Relaxed structures: TeO3

Sheets with different numbers of (001) layers were taken from layered TeO3, stacked as in the bulk. Each sheet stands free in vacuum, and its atoms and in-plane lattice relaxed.

TeO3 (C2/m), relaxed in HSE06+D3 (VASP):
{"group": "C2/m", "cell": {"a": 5.141, "b": 8.902, "c": 5.147, "beta": 109.23}, "sites": [["O", "4i", 0.1926, 0, 0.2207], ["O", "8j", 0.2383, 0.1895, 0.7807], ["Te", "4g", 0, 0.1665, 0]]}

TeO3 (C2/m), relaxed in rVV10 (our DFT code):
{"group": "C2/m", "cell": {"a": 5.291, "b": 9.149, "c": 5.007, "beta": 109.92}, "sites": [["O", "4i", 0.1964, 0, 0.2374], ["O", "8j", 0.2358, 0.1887, 0.7655], ["Te", "4g", 0, 0.1664, 0]]}

TeO3 (C2/m), relaxed in r2SCAN+D3(BJ) (our DFT code):
{"group": "C2/m", "cell": {"a": 5.167, "b": 8.941, "c": 5.009, "beta": 109.53}, "sites": [["O", "4i", 0.1953, 0, 0.2295], ["O", "8j", 0.2376, 0.1888, 0.7723], ["Te", "4g", 0, 0.1664, 0]]}

A sheet of TeO3 (C2/m), 1 layer, relaxed in HSE06+D3 (VASP):
8
Lattice="5.1411 -0.0038 0 -2.5672 4.4542 0 0 0 15.2354" pbc="T T F"
O 2.263 0.532 6.546
O -0.668 2.227 6.546
O 2.265 3.917 6.546
Te 3.856 0.739 7.618
Te -1.283 3.711 7.618
O 0.308 0.533 8.69
O 3.241 2.224 8.69
O 0.311 3.919 8.69

A sheet of TeO3 (C2/m), 1 layer, relaxed in rVV10 (our DFT code):
8
Lattice="5.2796 -0.0039 0 -2.6364 4.5742 0 0 0 15.2354" pbc="T T F"
O 2.323 0.548 6.503
O -0.683 2.287 6.503
O 2.325 4.021 6.503
Te 3.96 0.759 7.618
Te -1.317 3.811 7.618
O 0.318 0.55 8.732
O 3.326 2.284 8.732
O 0.32 4.022 8.732

A sheet of TeO3 (C2/m), 1 layer, relaxed in r2SCAN+D3(BJ) (our DFT code):
8
Lattice="5.1626 -0.0038 0 -2.578 4.4729 0 0 0 15.2354" pbc="T T F"
O 2.27 0.539 6.535
O -0.665 2.236 6.535
O 2.272 3.929 6.535
Te 3.873 0.742 7.618
Te -1.288 3.727 7.618
O 0.312 0.54 8.701
O 3.25 2.233 8.701
O 0.315 3.93 8.701

A sheet of TeO3 (C2/m), 2 layers, relaxed in HSE06+D3 (VASP):
16
Lattice="5.1409 -0.0038 0 -2.5672 4.454 0 0 0 19.943" pbc="T T F"
O 2.266 0.537 6.431
O -0.664 2.232 6.431
O 2.268 3.922 6.429
Te 3.86 0.744 7.502
Te -1.28 3.717 7.502
O 0.312 0.539 8.574
O 3.24 2.228 8.571
O 0.316 3.92 8.571
O 3.645 0.784 11.372
O 1.433 2.477 11.369
O -1.139 3.55 11.372
Te 3.025 2.268 12.441
Te 0.457 3.753 12.441
O 2.408 0.784 13.512
O -0.522 2.478 13.512
O 2.049 3.544 13.514

A sheet of TeO3 (C2/m), 2 layers, relaxed in rVV10 (our DFT code):
16
Lattice="5.2816 -0.0022 0 -2.6359 4.5768 0 0 0 19.943" pbc="T T F"
O 2.322 0.546 6.49
O -0.685 2.284 6.49
O 2.327 4.023 6.486
Te 3.961 0.757 7.602
Te -1.319 3.811 7.602
O 0.317 0.548 8.718
O 3.315 2.282 8.71
O 0.325 4.012 8.71
O 3.759 0.816 11.233
O 1.476 2.553 11.225
O -1.168 3.665 11.233
Te 3.114 2.341 12.341
Te 0.476 3.866 12.341
O 2.478 0.816 13.453
O -0.529 2.554 13.453
O 2.112 3.651 13.457

A sheet of TeO3 (C2/m), 2 layers, relaxed in r2SCAN+D3(BJ) (our DFT code):
16
Lattice="5.1631 -0.003 0 -2.5776 4.4737 0 0 0 19.943" pbc="T T F"
O 2.269 0.538 6.516
O -0.666 2.235 6.516
O 2.273 3.93 6.513
Te 3.873 0.741 7.598
Te -1.289 3.727 7.598
O 0.312 0.54 8.68
O 3.242 2.232 8.675
O 0.318 3.923 8.675
O 3.674 0.794 11.268
O 1.44 2.49 11.263
O -1.144 3.58 11.268
Te 3.042 2.285 12.345
Te 0.464 3.777 12.345
O 2.418 0.794 13.427
O -0.517 2.492 13.427
O 2.065 3.57 13.43

A sheet of TeO3 (C2/m), 3 layers, relaxed in HSE06+D3 (VASP):
24
Lattice="5.1407 -0.0036 0 -2.5669 4.4539 0 0 0 24.6505" pbc="T T F"
O 2.266 0.538 6.353
O -0.664 2.232 6.353
O 2.269 3.923 6.351
Te 3.86 0.744 7.424
Te -1.28 3.717 7.424
O 0.312 0.539 8.496
O 3.24 2.229 8.492
O 0.316 3.92 8.492
O 3.649 0.789 11.259
O 1.436 2.482 11.253
O -1.136 3.556 11.259
Te 3.027 2.274 12.325
Te 0.461 3.758 12.325
O 2.407 0.789 13.392
O -0.517 2.479 13.392
O 2.053 3.549 13.398
O 0.603 1.043 16.154
O 3.172 2.112 16.158
O 0.248 3.803 16.158
Te 2.195 0.833 17.226
Te -0.372 2.318 17.226
O 3.789 1.04 18.297
O 1.22 2.109 18.299
O -0.988 3.803 18.297

A sheet of TeO3 (C2/m), 3 layers, relaxed in rVV10 (our DFT code):
24
Lattice="5.2822 -0.0017 0 -2.6358 4.5776 0 0 0 24.6505" pbc="T T F"
O 2.32 0.542 6.473
O -0.687 2.282 6.473
O 2.326 4.022 6.469
Te 3.959 0.754 7.585
Te -1.321 3.808 7.585
O 0.315 0.544 8.701
O 3.314 2.28 8.693
O 0.323 4.01 8.693
O 3.758 0.813 11.22
O 1.476 2.551 11.208
O -1.17 3.663 11.22
Te 3.111 2.339 12.325
Te 0.476 3.863 12.325
O 2.465 0.812 13.431
O -0.526 2.541 13.431
O 2.111 3.651 13.443
O 0.626 1.082 15.949
O 3.263 2.192 15.958
O 0.273 3.922 15.958
Te 2.263 0.87 17.065
Te -0.375 2.396 17.065
O 3.902 1.082 18.178
O 1.261 2.18 18.182
O -1.008 3.922 18.178

A sheet of TeO3 (C2/m), 3 layers, relaxed in r2SCAN+D3(BJ) (our DFT code):
24
Lattice="5.1641 -0.0027 0 -2.5778 4.4747 0 0 0 24.6505" pbc="T T F"
O 2.267 0.533 6.496
O -0.669 2.231 6.496
O 2.271 3.927 6.493
Te 3.871 0.737 7.577
Te -1.292 3.723 7.577
O 0.309 0.535 8.66
O 3.24 2.228 8.655
O 0.316 3.92 8.655
O 3.674 0.793 11.249
O 1.44 2.49 11.242
O -1.144 3.58 11.249
Te 3.041 2.285 12.325
Te 0.464 3.776 12.325
O 2.41 0.793 13.401
O -0.514 2.484 13.401
O 2.065 3.571 13.409
O 0.61 1.054 15.99
O 3.19 2.142 15.996
O 0.265 3.833 15.996
Te 2.212 0.85 17.073
Te -0.367 2.341 17.073
O 3.816 1.053 18.155
O 1.234 2.135 18.158
O -0.99 3.833 18.155
